Monoclinic Cd2AuAg6Zn3 from first principles

This crystal was derived from AuCu2Zn (P4/mmm) by replacing Cu by Ag, then replacing 66.7% of the Au by Cd in an ordered pattern.

How was it computed?
The DFT code relaxed the cell in r2SCAN, with the DFT code's soft PAW datasets, plane waves to 500 eV, Gaussian smearing of 0.1 eV. A copy was also relaxed with the hybrid HSE06, PBEsol and the machine-learned potential PET-OMat-S.

Computing times, on virtual CPUs of a shared AMD EPYC server
Method | k-points | One run
r2SCAN | 9×9×6 | 2.9 min on 2 CPUs
PBEsol | 9×9×6 | 1.9 min on 2 CPUs
HSE06 | 9×9×6 | 2.1 min on 16 CPUs
PET-OMat-S | n/a | under 1 s on 1 CPU
One run is the wall time to compute the 12-atom cell from scratch, at fixed geometry with those k-points, plus any analysis of its bands, orbitals and charges, which differs between methods.

HSE06 tends to make a metal's bands too wide and its moments too large, so a GGA is often nearer to measurement. The density of states is a broadened average over interpolated bands, and can be 20% or more from the value at the Fermi level itself.

Where are the atoms?
data_Cd2AuAg6Zn3
_symmetry_space_group_name_H-M 'C2/m'
_symmetry_Int_Tables_number 12
_cell_length_a 9.973
_cell_length_b 5.759
_cell_length_c 7.106
_cell_angle_alpha 90
_cell_angle_beta 90.01
_cell_angle_gamma 90
loop_
_atom_site_label
_atom_site_fract_x
_atom_site_fract_y
_atom_site_fract_z
Ag1 0.0846 0.25 0.1672
Ag2 0.25 0.25 0.5
Zn1 0.1603 0 0.82
Zn2 0 0.5 0.5
Cd1 0.3331 0 0.1627
Au1 0 0 0.5

What does the calculation predict?
Property | r2SCAN | HSE06 | PBEsol | PET-OMat-S
Formation energy (eV/atom) | −0.037 | −0.065 | −0.059 | −0.060
Volume per atom (Å³) | 17.00 | 17.44 | 16.51 | 17.66
Bulk modulus (GPa) | n/a | n/a | n/a | 79
Density of states within 0.4 eV of E_F (states/eV per atom) | 0.26 | 0.24 | 0.27 | n/a

It has no band gap in r2SCAN. It has none in HSE06 either.

What is known of its stability?
At 0 K, r2SCAN finds no imaginary vibration at the zone centre. Its r2SCAN energy of mixing from AuAg2Zn and CdAg2Zn in the P4/mmm structure is +5 meV/atom.